Relaxed structures from a DFT study of Sb on Se's site in InSe (R3m)

They can include metastable forms and reference structures, such as a clean host or a free molecule. Learned potentials proposed many of the starting structures, and made any amorphous part.

A periodic cell (In24SbSe23, charge -1), relaxed in r2SCAN+rVV10:
48
Lattice="-8.0384 2.3205 -8.4174 -2.0096 -8.1217 -8.4174 -10.048 1.1602 8.4174" pbc="T T T"
In -10.046 -5.808 -14.066
Se -10.034 -3.466 -12.826
Sb -10.062 -5.808 -10.088
Se -5.975 -5.798 -9.705
Se -12.089 -2.287 -9.689
Se -8.01 -2.275 -9.704
In -12.01 -4.672 -8.494
In -8.095 -4.672 -8.508
In -16.096 -4.631 -8.415
In -14.065 -1.16 -8.389
In -10.051 -1.179 -8.445
In -12.069 -4.634 -5.711
In -8.017 -4.624 -5.717
In -4.025 -4.633 -5.659
In -10.049 -1.186 -5.66
In -6.027 -1.178 -5.651
In -16.058 -4.634 -5.638
In -14.054 -1.158 -5.612
Se -14.054 -5.804 -4.373
Se -10.036 -5.808 -4.446
Se -6.022 -5.801 -4.385
Se -16.073 -2.318 -4.352
Se -12.043 -2.336 -4.361
Se -8.031 -2.324 -4.367
Se -4.01 -2.323 -4.375
Se -6.011 1.149 -4.39
Se -14.068 1.168 -4.363
Se -10.068 1.15 -4.413
Se -12.041 -4.654 -1.268
Se -8.026 -4.638 -1.27
Se -14.068 -1.155 -1.279
Se -10.09 -1.208 -1.286
Se -6.013 -1.214 -1.284
Se -2.016 -1.162 -1.273
Se -16.089 2.337 -1.278
Se -12.119 2.325 -1.264
In -8.045 0.046 -0.09
In -14.056 -3.479 -0.017
In -10.035 -3.485 -0.006
In -16.075 0.012 -0.011
In -12.055 0.004 -0.017
In -4.044 0.006 -0.037
In -0.014 -0.007 -0.011
In -8.038 -0.031 2.698
In -4.047 0.008 2.747
In -10.022 -3.452 2.77
In -12.049 0.001 2.768
Se -10.041 -1.145 4.056

A periodic cell (In24SbSe23, charge +1), relaxed in r2SCAN+rVV10:
48
Lattice="-8.0384 2.3205 -8.4174 -2.0096 -8.1217 -8.4174 -10.048 1.1602 8.4174" pbc="T T T"
In -10.065 -5.813 -14.124
Se -10.051 -3.535 -12.776
Sb -10.048 -5.799 -10.004
Se -5.932 -5.804 -9.699
Se -12.089 -2.262 -9.7
Se -7.988 -2.228 -9.68
In -12.08 -4.627 -8.537
In -8.013 -4.626 -8.549
In -16.116 -4.631 -8.4
In -14.073 -1.162 -8.387
In -10.057 -1.149 -8.449
In -12.074 -4.634 -5.716
In -8.021 -4.637 -5.732
In -16.088 -4.637 -5.603
In -4.014 -4.643 -5.624
In -18.085 -1.178 -5.608
In -14.068 -1.165 -5.608
In -10.05 -1.159 -5.647
In -6.022 -1.144 -5.614
Se -10.045 -5.809 -4.484
Se -14.051 -5.804 -4.388
Se -6.045 -5.802 -4.399
Se -12.044 -2.342 -4.382
Se -8.037 -2.345 -4.404
Se -4.009 -2.319 -4.368
Se -14.078 1.167 -4.377
Se -10.033 1.165 -4.371
Se -16.076 -2.324 -4.331
Se -6.076 1.185 -4.347
Se -12.042 -4.645 -1.301
Se -8.034 -4.64 -1.25
Se -14.064 -1.152 -1.258
Se -10.093 -1.247 -1.275
Se -5.99 -1.221 -1.292
Se -2.019 -1.164 -1.316
Se -12.146 2.326 -1.276
Se -16.077 2.351 -1.305
In -8.038 -0.029 -0.132
In -14.02 -3.475 -0.003
In -10.059 -3.529 0.015
In -12.045 0.008 -0.023
In -4.019 -0.004 -0.033
In -16.044 0.063 0.004
In -8.027 -0.024 2.695
In -12.053 -0.006 2.769
In -4.024 -0.008 2.767
Se -10.024 -1.156 4.023
In -10.068 1.155 8.347

A periodic cell (In24SbSe23, atomic moments summing to 0.6 μB), relaxed in r2SCAN+rVV10:
48
Lattice="-8.0384 2.3205 -8.4174 -2.0096 -8.1217 -8.4174 -10.048 1.1602 8.4174" pbc="T T T"
In -10.054 -5.81 -14.102
Se -10.046 -3.503 -12.801
Sb -10.061 -5.807 -10.046
Se -5.949 -5.804 -9.712
Se -12.092 -2.267 -9.701
Se -7.998 -2.243 -9.698
In -12.06 -4.641 -8.529
In -8.047 -4.644 -8.549
In -10.056 -1.159 -8.451
In -16.11 -4.632 -8.405
In -14.076 -1.16 -8.394
In -12.07 -4.633 -5.727
In -8.019 -4.633 -5.745
In -10.051 -1.169 -5.658
In -16.073 -4.633 -5.619
In -4.02 -4.638 -5.647
In -14.062 -1.162 -5.617
In -6.023 -1.163 -5.635
Se -10.038 -5.805 -4.482
Se -14.048 -5.8 -4.388
Se -6.038 -5.801 -4.403
Se -12.044 -2.34 -4.382
Se -8.036 -2.34 -4.399
Se -4.007 -2.321 -4.375
Se -14.077 1.17 -4.385
Se -10.046 1.161 -4.393
Se -6.045 1.166 -4.37
Se -16.072 -2.318 -4.342
Se -12.041 -4.651 -1.292
Se -8.036 -4.642 -1.262
Se -14.068 -1.154 -1.273
Se -10.099 -1.233 -1.29
Se -5.998 -1.22 -1.299
Se -2.016 -1.161 -1.302
Se -16.083 2.346 -1.295
Se -12.142 2.324 -1.278
In -8.044 -0.008 -0.129
In -14.036 -3.478 -0.016
In -10.052 -3.509 0.005
In -16.057 0.041 -0.005
In -12.053 0.006 -0.024
In -4.029 -0.001 -0.041
In -8.032 -0.022 2.679
In -10.036 -3.479 2.79
In -12.05 0 2.763
In -4.032 -0.002 2.751
Se -10.026 -1.148 4.026
In -10.065 1.154 8.371

A periodic cell (In24SbSe23, charge -1), relaxed in r2SCAN+rVV10:
48
Lattice="-8.0384 2.3205 -8.4174 -2.0096 -8.1217 -8.4174 -10.048 1.1602 8.4174" pbc="T T T"
In -10.055 -5.807 -14.093
Se -10.022 -3.499 -12.822
Se -10.049 -5.805 -9.655
Se -6.042 -5.789 -9.712
Se -12.041 -2.328 -9.731
Se -8.042 -2.335 -9.73
In -16.073 -4.653 -8.479
In -12.084 -4.636 -8.393
In -8.033 -4.627 -8.373
In -4.04 -4.635 -8.431
In -10.041 -1.17 -8.45
In -6.042 -1.203 -8.43
In -16.088 -4.636 -5.701
In -3.999 -4.635 -5.656
In -10.043 -1.168 -5.66
In -6.017 -1.168 -5.656
In -14.055 -1.137 -5.702
In -12.01 -4.671 -5.603
In -8.094 -4.653 -5.582
Se -14.128 -5.802 -4.414
Se -5.974 -5.796 -4.399
Se -16.057 -2.319 -4.434
Se -12.079 -2.28 -4.415
Se -8.012 -2.26 -4.373
Se -3.996 -2.313 -4.39
Se -14.034 1.126 -4.389
Se -10.044 1.165 -4.408
Se -6.028 1.172 -4.416
Sb -10.051 -5.81 -4.003
Se -12.086 -4.633 -1.297
Se -8.011 -4.637 -1.31
Se -14.076 -1.169 -1.305
Se -10.048 -1.155 -1.318
Se -2.02 -1.162 -1.304
Se -6.022 -1.145 -1.326
Se -16.092 2.279 -1.286
Se -12.054 2.316 -1.328
In -10.046 -3.478 -0.062
In -6.001 -3.463 -0.054
In -12.059 0 -0.047
In -8.034 -0.03 0.025
In -4.03 0.009 -0.031
In -10.043 -3.503 2.717
In -12.045 0.007 2.741
In -4.03 0.009 2.757
In -8.029 0.058 2.812
Se -10.07 -1.219 3.991
In -10.06 1.156 8.378

A periodic cell (In64SbSe63, charge +1), relaxed in r2SCAN+rVV10:
128
Lattice="-16.0767 0 0 -8.0384 -13.9229 0 -8.0384 -4.641 16.8348" pbc="T T T"
In -24.12 -13.936 2.699
In -20.094 -13.92 2.777
In -16.085 -13.919 2.767
In -12.071 -13.923 2.774
In -22.102 -10.444 2.782
In -18.087 -10.435 2.771
In -14.086 -10.434 2.77
In -10.06 -10.442 2.783
In -20.096 -6.964 2.768
In -16.085 -6.965 2.771
In -12.071 -6.96 2.77
In -8.045 -6.955 2.762
In -18.091 -3.499 2.774
In -14.073 -3.497 2.779
In -10.05 -3.487 2.763
In -6.039 -3.486 2.76
Se -8.046 -11.653 4.036
Se -20.096 -11.604 4.045
Se -16.084 -11.603 4.042
Se -12.071 -11.604 4.034
Se -18.092 -8.123 4.048
Se -14.076 -8.122 4.046
Se -10.052 -8.124 4.035
Se -6.04 -8.123 4.034
Se -12.058 -4.642 4.044
Se -8.043 -4.643 4.04
Se -4.032 -4.643 4.039
Se -10.053 -1.166 4.035
Se -6.035 -1.164 4.031
Se -14.102 -1.147 4.032
Se -1.99 -1.148 4.027
Se -16.083 -4.647 4.052
Sb -24.115 -13.917 6.93
Se -19.997 -13.928 7.126
Se -16.075 -13.925 7.117
Se -12.154 -13.927 7.122
Se -22.058 -10.353 7.122
Se -18.079 -10.44 7.137
Se -14.075 -10.44 7.136
Se -10.09 -10.359 7.117
Se -20.094 -6.962 7.118
Se -16.076 -6.971 7.137
Se -12.054 -6.964 7.118
Se -8.035 -6.951 7.119
Se -18.139 -3.565 7.119
Se -14.013 -3.56 7.122
Se -10.03 -3.49 7.121
Se -6.038 -3.489 7.125
In -22.029 -12.714 8.279
In -10.121 -12.719 8.286
In -16.078 -2.412 8.274
In -18.037 -12.748 8.419
In -14.11 -12.749 8.421
In -16.077 -9.283 8.416
In -12.088 -9.255 8.416
In -8.036 -9.268 8.383
In -20.058 -9.249 8.423
In -22.098 -5.808 8.394
In -18.095 -5.848 8.421
In -14.054 -5.848 8.414
In -10.047 -5.807 8.392
In -12.038 -2.329 8.376
In -8.035 -2.314 8.394
In -4.028 -2.326 8.381
In -24.115 -16.279 11.106
In -26.164 -12.737 11.112
In -22.067 -12.737 11.108
In -28.146 -16.248 11.169
In -20.074 -16.248 11.165
In -16.072 -16.235 11.183
In -18.059 -12.752 11.204
In -14.085 -12.753 11.205
In -24.109 -9.27 11.17
In -20.076 -9.271 11.207
In -16.071 -9.28 11.209
In -12.073 -9.268 11.199
In -22.096 -5.806 11.183
In -18.084 -5.819 11.206
In -14.059 -5.827 11.198
In -10.047 -5.805 11.181
Se -24.113 -13.921 12.293
Se -20.103 -13.921 12.422
Se -12.047 -13.922 12.429
Se -22.105 -10.455 12.431
Se -10.044 -10.448 12.425
Se -18.076 -3.467 12.426
Se -14.068 -3.472 12.413
Se -16.074 -13.931 12.489
Se -18.08 -10.442 12.487
Se -14.064 -10.443 12.485
Se -20.097 -6.958 12.485
Se -16.072 -6.96 12.485
Se -12.045 -6.957 12.482
Se -8.035 -6.963 12.453
Se -10.043 -3.482 12.453
Se -6.027 -3.482 12.455
Se -24.125 -16.241 15.535
Se -16.085 -16.236 15.539
Se -26.128 -12.768 15.533
Se -22.12 -12.767 15.535
Se -18.103 -12.771 15.55
Se -24.121 -9.287 15.543
Se -20.105 -9.29 15.541
Se -16.086 -9.286 15.532
Se -12.065 -9.289 15.538
Se -22.098 -5.819 15.538
Se -18.093 -5.803 15.546
Se -14.076 -5.8 15.54
Se -10.069 -5.818 15.538
Se -28.141 -16.249 15.552
Se -20.106 -16.246 15.556
Se -14.072 -12.773 15.55
In -26.129 -15.079 16.814
In -22.123 -15.078 16.812
In -18.09 -15.085 16.814
In -14.073 -15.087 16.817
In -24.125 -11.605 16.814
In -20.112 -11.605 16.815
In -16.085 -11.6 16.808
In -12.057 -11.606 16.813
In -22.111 -8.135 16.818
In -18.091 -8.131 16.811
In -14.077 -8.13 16.808
In -10.057 -8.138 16.814
In -12.068 -4.652 16.809
In -8.043 -4.651 16.751
In -20.101 -4.648 16.815
In -16.084 -4.638 16.811

A periodic cell (In64SbSe63, atomic moments summing to 0.6 μB), relaxed in r2SCAN+rVV10:
128
Lattice="-16.0767 0 0 -8.0384 -13.9229 0 -8.0384 -4.641 16.8348" pbc="T T T"
In -24.116 -13.928 2.719
In -20.09 -13.918 2.763
In -16.078 -13.919 2.757
In -12.07 -13.918 2.761
In -22.098 -10.441 2.764
In -18.084 -10.439 2.761
In -14.075 -10.439 2.761
In -10.058 -10.439 2.765
In -20.093 -6.962 2.757
In -16.08 -6.963 2.761
In -12.062 -6.961 2.759
In -8.042 -6.958 2.754
In -18.088 -3.495 2.761
In -14.068 -3.494 2.763
In -10.047 -3.484 2.755
In -6.034 -3.482 2.753
Se -20.093 -11.602 4.037
Se -16.079 -11.603 4.034
Se -12.064 -11.602 4.034
Se -8.041 -11.623 4.023
Se -18.088 -8.122 4.035
Se -14.07 -8.122 4.033
Se -10.049 -8.121 4.029
Se -6.032 -8.119 4.025
Se -16.079 -4.646 4.039
Se -12.055 -4.644 4.032
Se -8.04 -4.643 4.029
Se -4.027 -4.643 4.028
Se -14.08 -1.157 4.021
Se -10.046 -1.164 4.026
Se -6.034 -1.164 4.026
Se -2.002 -1.156 4.018
Sb -24.118 -13.921 6.894
Se -20.008 -13.928 7.111
Se -16.078 -13.923 7.12
Se -12.15 -13.926 7.114
Se -22.066 -10.362 7.112
Se -18.084 -10.441 7.138
Se -14.074 -10.442 7.138
Se -10.089 -10.368 7.113
Se -20.098 -6.965 7.12
Se -16.08 -6.969 7.137
Se -12.059 -6.966 7.122
Se -8.04 -6.954 7.121
Se -18.139 -3.559 7.111
Se -14.022 -3.555 7.111
Se -10.038 -3.489 7.119
Se -6.04 -3.488 7.126
In -22.052 -12.73 8.29
In -10.103 -12.734 8.3
In -16.082 -2.387 8.289
In -18.057 -12.757 8.414
In -14.1 -12.757 8.418
In -20.076 -9.26 8.415
In -16.078 -9.283 8.409
In -12.077 -9.263 8.413
In -8.038 -9.279 8.379
In -18.099 -5.833 8.414
In -14.059 -5.832 8.409
In -10.051 -5.805 8.389
In -6.026 -5.807 8.39
In -12.052 -2.322 8.373
In -8.041 -2.315 8.39
In -4.022 -2.32 8.379
In -24.115 -16.277 11.102
In -26.16 -12.74 11.109
In -22.072 -12.741 11.101
In -28.135 -16.241 11.166
In -20.088 -16.241 11.16
In -16.076 -16.236 11.178
In -18.076 -12.76 11.197
In -14.074 -12.76 11.201
In -24.11 -9.28 11.167
In -20.09 -9.277 11.199
In -16.072 -9.28 11.2
In -12.061 -9.275 11.195
In -22.099 -5.804 11.178
In -18.086 -5.806 11.198
In -14.062 -5.811 11.192
In -10.049 -5.803 11.177
Se -24.114 -13.922 12.315
Se -20.104 -13.923 12.434
Se -12.049 -13.924 12.442
Se -22.108 -10.452 12.44
Se -10.042 -10.446 12.438
Se -8.037 -6.964 12.445
Se -18.081 -3.47 12.436
Se -14.068 -3.473 12.426
Se -10.049 -3.48 12.445
Se -6.027 -3.48 12.444
Se -16.076 -13.929 12.475
Se -18.083 -10.442 12.472
Se -14.064 -10.442 12.474
Se -20.098 -6.959 12.472
Se -16.074 -6.959 12.472
Se -12.05 -6.958 12.47
Se -28.137 -16.247 15.534
Se -24.12 -16.24 15.528
Se -20.102 -16.246 15.536
Se -16.081 -16.24 15.532
Se -26.125 -12.768 15.528
Se -22.114 -12.766 15.531
Se -18.095 -12.769 15.536
Se -14.07 -12.769 15.539
Se -24.119 -9.287 15.531
Se -20.101 -9.288 15.534
Se -16.082 -9.285 15.531
Se -12.062 -9.287 15.533
Se -22.102 -5.812 15.533
Se -18.091 -5.803 15.537
Se -14.072 -5.8 15.533
Se -10.059 -5.81 15.532
In -26.127 -15.083 16.806
In -22.113 -15.083 16.805
In -18.091 -15.085 16.806
In -14.067 -15.088 16.806
In -24.12 -11.604 16.805
In -20.104 -11.606 16.806
In -16.082 -11.603 16.802
In -12.055 -11.606 16.803
In -22.109 -8.131 16.807
In -18.089 -8.126 16.804
In -14.072 -8.124 16.801
In -10.051 -8.131 16.804
In -20.098 -4.642 16.806
In -16.08 -4.636 16.803
In -12.064 -4.643 16.803
In -8.04 -4.645 16.772

A periodic cell (In64SbSe63, charge -1), relaxed in r2SCAN+rVV10:
128
Lattice="-16.0767 0 0 -8.0384 -13.9229 0 -8.0384 -4.641 16.8348" pbc="T T T"
In -20.081 -13.918 2.735
In -16.076 -13.922 2.743
In -12.08 -13.916 2.732
In -22.093 -10.431 2.731
In -18.088 -10.444 2.744
In -14.068 -10.446 2.745
In -10.059 -10.431 2.733
In -20.095 -6.96 2.742
In -16.078 -6.96 2.744
In -12.058 -6.961 2.745
In -8.041 -6.962 2.745
In -18.091 -3.502 2.732
In -14.066 -3.499 2.735
In -10.049 -3.484 2.748
In -6.03 -3.481 2.745
In -24.115 -13.925 2.756
Se -20.097 -11.602 4.018
Se -16.079 -11.603 4.019
Se -12.058 -11.602 4.018
Se -8.037 -11.579 3.987
Se -18.087 -8.123 4.016
Se -14.069 -8.124 4.016
Se -10.051 -8.119 4.018
Se -6.027 -8.118 4.013
Se -16.079 -4.644 4.021
Se -12.057 -4.645 4.018
Se -8.038 -4.643 4.018
Se -4.024 -4.645 4.017
Se -14.045 -1.175 3.99
Se -10.043 -1.162 4.016
Se -6.036 -1.163 4.019
Se -2.036 -1.175 3.982
Sb -24.128 -13.926 6.746
Se -20.044 -13.921 7.125
Se -16.083 -13.923 7.126
Se -12.122 -13.924 7.132
Se -22.08 -10.399 7.125
Se -18.09 -10.443 7.142
Se -14.075 -10.445 7.141
Se -10.084 -10.396 7.129
Se -20.1 -6.965 7.125
Se -16.086 -6.967 7.139
Se -12.067 -6.969 7.126
Se -8.046 -6.96 7.124
Se -18.123 -3.534 7.127
Se -14.046 -3.538 7.127
Se -10.05 -3.487 7.124
Se -6.042 -3.487 7.126
In -24.121 -16.196 8.319
In -26.086 -12.79 8.324
In -22.161 -12.794 8.32
In -18.082 -12.768 8.412
In -14.086 -12.768 8.416
In -20.101 -9.274 8.411
In -16.082 -9.283 8.407
In -12.067 -9.276 8.413
In -8.041 -9.295 8.383
In -18.101 -5.811 8.412
In -14.067 -5.815 8.411
In -10.059 -5.807 8.39
In -6.033 -5.808 8.389
In -12.072 -2.316 8.38
In -8.047 -2.318 8.39
In -4.019 -2.32 8.386
In -24.121 -16.276 11.106
In -26.152 -12.753 11.11
In -22.085 -12.749 11.105
In -28.126 -16.237 11.173
In -20.11 -16.238 11.167
In -16.084 -16.238 11.175
In -18.095 -12.769 11.192
In -14.067 -12.769 11.196
In -24.118 -9.296 11.17
In -20.104 -9.285 11.191
In -16.079 -9.282 11.189
In -12.055 -9.284 11.193
In -22.105 -5.807 11.173
In -18.093 -5.798 11.192
In -14.067 -5.798 11.191
In -10.056 -5.805 11.175
Se -24.116 -13.928 12.365
Se -8.043 -6.967 12.438
Se -10.056 -3.481 12.439
Se -6.032 -3.481 12.435
Se -20.105 -13.927 12.453
Se -16.082 -13.928 12.465
Se -12.057 -13.925 12.46
Se -22.11 -10.447 12.453
Se -18.088 -10.444 12.46
Se -14.07 -10.443 12.463
Se -10.048 -10.448 12.454
Se -20.104 -6.963 12.463
Se -16.079 -6.963 12.461
Se -12.057 -6.961 12.463
Se -18.089 -3.481 12.456
Se -14.071 -3.478 12.451
Se -28.132 -16.246 15.514
Se -24.115 -16.243 15.521
Se -20.101 -16.245 15.511
Se -16.081 -16.248 15.532
Se -26.126 -12.766 15.521
Se -22.107 -12.765 15.526
Se -18.087 -12.76 15.519
Se -14.071 -12.76 15.522
Se -24.117 -9.285 15.516
Se -20.093 -9.287 15.521
Se -16.081 -9.283 15.529
Se -12.065 -9.286 15.519
Se -22.112 -5.803 15.532
Se -18.086 -5.807 15.525
Se -14.073 -5.805 15.52
Se -10.048 -5.801 15.53
In -26.126 -15.085 16.793
In -22.105 -15.086 16.794
In -18.097 -15.08 16.787
In -14.061 -15.083 16.785
In -24.118 -11.602 16.793
In -20.097 -11.605 16.795
In -16.08 -11.604 16.797
In -12.057 -11.605 16.792
In -22.106 -8.132 16.789
In -18.091 -8.125 16.799
In -14.068 -8.122 16.796
In -10.051 -8.13 16.786
In -20.094 -4.639 16.789
In -16.078 -4.639 16.794
In -12.066 -4.638 16.786
In -8.041 -4.642 16.808

A periodic cell (In24SbSe23, charge +1), relaxed in HSE06:
48
Lattice="-8.0384 2.3205 -8.4174 -2.0096 -8.1217 -8.4174 -10.048 1.1602 8.4174" pbc="T T T"
In -10.061 -5.808 -14.122
Se -10.053 -3.543 -12.772
Sb -10.048 -5.8 -9.978
Se -5.93 -5.805 -9.687
Se -12.086 -2.258 -9.686
Se -7.99 -2.23 -9.669
In -7.999 -4.62 -8.556
In -12.094 -4.622 -8.545
In -16.115 -4.63 -8.396
In -14.077 -1.163 -8.387
In -10.054 -1.146 -8.446
In -12.072 -4.637 -5.718
In -8.017 -4.637 -5.732
In -16.098 -4.638 -5.6
In -4.005 -4.646 -5.62
In -18.092 -1.189 -5.604
In -14.066 -1.163 -5.61
In -10.053 -1.147 -5.645
In -6.016 -1.136 -5.612
Se -10.039 -5.806 -4.507
Se -14.052 -5.798 -4.407
Se -6.042 -5.805 -4.419
Se -12.042 -2.346 -4.402
Se -8.036 -2.34 -4.43
Se -4.006 -2.321 -4.381
Se -14.077 1.174 -4.399
Se -10.02 1.174 -4.375
Se -16.072 -2.324 -4.347
Se -6.085 1.187 -4.349
Se -12.04 -4.653 -1.283
Se -10.094 -1.244 -1.265
Se -5.99 -1.223 -1.283
Se -2.026 -1.164 -1.304
Se -12.149 2.321 -1.266
Se -16.075 2.353 -1.288
Se -8.04 -4.64 -1.234
Se -14.071 -1.153 -1.241
In -8.037 -0.044 -0.139
In -14.016 -3.478 0
In -10.062 -3.526 0.018
In -12.049 0.006 -0.021
In -4.022 -0.005 -0.031
In -16.047 0.065 0.006
In -8.03 -0.021 2.695
In -12.055 -0.002 2.768
In -4.013 -0.012 2.767
Se -10.026 -1.161 3.999
In -10.072 1.147 8.349

A periodic cell (In24SbSe23, net moment 1 μB), relaxed in HSE06:
48
Lattice="-8.0384 2.3205 -8.4174 -2.0096 -8.1217 -8.4174 -10.048 1.1602 8.4174" pbc="T T T"
In -10.053 -5.806 -14.101
Se -10.043 -3.509 -12.8
Sb -10.059 -5.802 -10.012
Se -5.949 -5.805 -9.704
Se -12.088 -2.269 -9.694
Se -8.002 -2.247 -9.691
In -12.075 -4.637 -8.532
In -8.031 -4.636 -8.549
In -10.056 -1.161 -8.45
In -16.108 -4.628 -8.405
In -14.072 -1.164 -8.396
In -12.07 -4.633 -5.726
In -8.015 -4.631 -5.742
In -10.05 -1.161 -5.659
In -16.081 -4.637 -5.619
In -4.01 -4.641 -5.644
In -14.065 -1.158 -5.62
In -6.017 -1.15 -5.635
Se -10.036 -5.808 -4.506
Se -14.049 -5.799 -4.405
Se -6.034 -5.8 -4.421
Se -16.073 -2.322 -4.36
Se -12.044 -2.339 -4.402
Se -8.031 -2.334 -4.422
Se -4.006 -2.322 -4.391
Se -14.072 1.176 -4.399
Se -10.039 1.165 -4.399
Se -6.053 1.173 -4.372
Se -12.044 -4.655 -1.275
Se -14.072 -1.155 -1.258
Se -10.097 -1.234 -1.277
Se -6.002 -1.221 -1.288
Se -2.022 -1.164 -1.289
Se -16.08 2.345 -1.279
Se -12.144 2.321 -1.269
Se -8.037 -4.638 -1.25
In -8.044 -0.018 -0.129
In -14.036 -3.479 -0.013
In -10.054 -3.512 0.007
In -16.062 0.04 -0.005
In -12.054 0.004 -0.025
In -4.033 -0.001 -0.04
In -8.032 -0.026 2.682
In -10.041 -3.484 2.791
In -12.053 0.001 2.76
In -4.024 -0.003 2.751
Se -10.03 -1.15 4.009
In -10.068 1.148 8.372

A periodic cell (In24SbSe23, charge -1), relaxed in HSE06:
48
Lattice="-8.0384 2.3205 -8.4174 -2.0096 -8.1217 -8.4174 -10.048 1.1602 8.4174" pbc="T T T"
In -10.045 -5.804 -14.059
Se -10.034 -3.468 -12.83
Sb -10.06 -5.808 -10.095
Se -5.982 -5.796 -9.692
Se -12.088 -2.294 -9.675
Se -8.013 -2.283 -9.691
In -12.002 -4.679 -8.498
In -8.103 -4.676 -8.51
In -16.093 -4.63 -8.414
In -14.063 -1.161 -8.391
In -10.053 -1.185 -8.444
In -12.069 -4.632 -5.713
In -8.011 -4.622 -5.719
In -4.02 -4.634 -5.657
In -10.05 -1.181 -5.661
In -16.064 -4.636 -5.636
In -14.055 -1.154 -5.614
In -6.023 -1.172 -5.65
Se -10.032 -5.809 -4.473
Se -14.055 -5.801 -4.389
Se -6.018 -5.803 -4.401
Se -16.071 -2.32 -4.368
Se -12.044 -2.334 -4.379
Se -8.03 -2.319 -4.388
Se -4.008 -2.322 -4.391
Se -6.016 1.15 -4.396
Se -14.064 1.172 -4.378
Se -10.062 1.152 -4.422
Se -12.041 -4.656 -1.25
Se -8.027 -4.636 -1.254
Se -14.071 -1.156 -1.261
Se -10.085 -1.205 -1.271
Se -6.021 -1.21 -1.266
Se -2.019 -1.165 -1.253
Se -16.086 2.337 -1.259
Se -12.115 2.323 -1.249
In -8.048 0.058 -0.092
In -14.058 -3.482 -0.016
In -10.037 -3.483 -0.004
In -16.08 0.01 -0.011
In -12.054 0.003 -0.017
In -4.048 0.008 -0.035
In -0.015 -0.011 -0.005
In -8.038 -0.035 2.697
In -4.04 0.005 2.748
In -10.025 -3.456 2.773
In -12.049 0.005 2.767
Se -10.043 -1.147 4.039

A periodic cell (In24SbSe23, charge +1), relaxed in DD-RSH-CAM:
48
Lattice="-8.0384 2.3205 -8.4174 -2.0096 -8.1217 -8.4174 -10.048 1.1602 8.4174" pbc="T T T"
In -10.062 -5.808 -14.117
Se -10.053 -3.545 -12.76
Sb -10.051 -5.798 -9.986
Se -5.927 -5.807 -9.7
Se -12.087 -2.254 -9.699
Se -7.989 -2.227 -9.682
In -12.106 -4.615 -8.552
In -7.99 -4.615 -8.563
In -10.055 -1.145 -8.455
In -16.116 -4.629 -8.406
In -14.077 -1.163 -8.396
In -12.073 -4.637 -5.704
In -8.016 -4.637 -5.72
In -16.096 -4.637 -5.591
In -4.005 -4.647 -5.61
In -18.092 -1.19 -5.594
In -14.066 -1.163 -5.601
In -10.053 -1.146 -5.635
In -6.016 -1.139 -5.604
Se -10.039 -5.807 -4.495
Se -14.052 -5.799 -4.394
Se -6.041 -5.806 -4.407
Se -12.041 -2.346 -4.39
Se -8.037 -2.34 -4.419
Se -4.005 -2.322 -4.37
Se -14.077 1.173 -4.387
Se -10.018 1.175 -4.364
Se -16.072 -2.324 -4.336
Se -6.084 1.187 -4.343
Se -12.04 -4.652 -1.295
Se -14.071 -1.153 -1.252
Se -10.096 -1.246 -1.277
Se -5.988 -1.225 -1.296
Se -2.027 -1.164 -1.316
Se -12.153 2.32 -1.279
Se -16.075 2.354 -1.3
Se -8.04 -4.64 -1.246
In -8.037 -0.054 -0.147
In -14.015 -3.477 -0.01
In -10.062 -3.527 0.009
In -12.049 0.006 -0.03
In -4.022 -0.006 -0.041
In -16.047 0.066 -0.004
In -8.03 -0.022 2.708
In -12.055 -0.002 2.778
In -4.013 -0.013 2.777
Se -10.026 -1.161 4.011
In -10.072 1.148 8.337

A periodic cell (In24SbSe23, net moment 1 μB), relaxed in DD-RSH-CAM:
48
Lattice="-8.0384 2.3205 -8.4174 -2.0096 -8.1217 -8.4174 -10.048 1.1602 8.4174" pbc="T T T"
In -10.053 -5.806 -14.095
Se -10.043 -3.51 -12.79
Sb -10.059 -5.802 -10.024
Se -5.946 -5.806 -9.715
Se -12.088 -2.267 -9.706
Se -8.002 -2.244 -9.702
In -8.023 -4.632 -8.556
In -12.083 -4.632 -8.539
In -10.056 -1.16 -8.459
In -16.109 -4.627 -8.414
In -14.073 -1.164 -8.404
In -12.071 -4.633 -5.715
In -8.015 -4.631 -5.73
In -16.081 -4.637 -5.61
In -4.01 -4.641 -5.635
In -18.079 -1.164 -5.617
In -14.065 -1.158 -5.61
In -10.05 -1.161 -5.65
In -6.017 -1.151 -5.626
Se -10.036 -5.808 -4.494
Se -14.049 -5.799 -4.394
Se -6.033 -5.801 -4.409
Se -12.044 -2.338 -4.391
Se -8.031 -2.334 -4.41
Se -4.005 -2.322 -4.38
Se -14.072 1.175 -4.388
Se -10.038 1.165 -4.39
Se -6.054 1.173 -4.363
Se -16.073 -2.322 -4.349
Se -12.044 -4.655 -1.286
Se -8.037 -4.638 -1.261
Se -14.072 -1.154 -1.269
Se -10.098 -1.236 -1.289
Se -6 -1.223 -1.3
Se -2.023 -1.164 -1.301
Se -16.08 2.346 -1.29
Se -12.147 2.321 -1.281
In -8.044 -0.026 -0.137
In -14.036 -3.479 -0.022
In -10.054 -3.513 -0.002
In -16.062 0.041 -0.014
In -12.054 0.004 -0.034
In -4.033 -0.001 -0.049
In -8.032 -0.027 2.694
In -12.052 0.001 2.769
In -4.024 -0.003 2.76
Se -10.03 -1.15 4.02
In -10.068 1.148 8.361
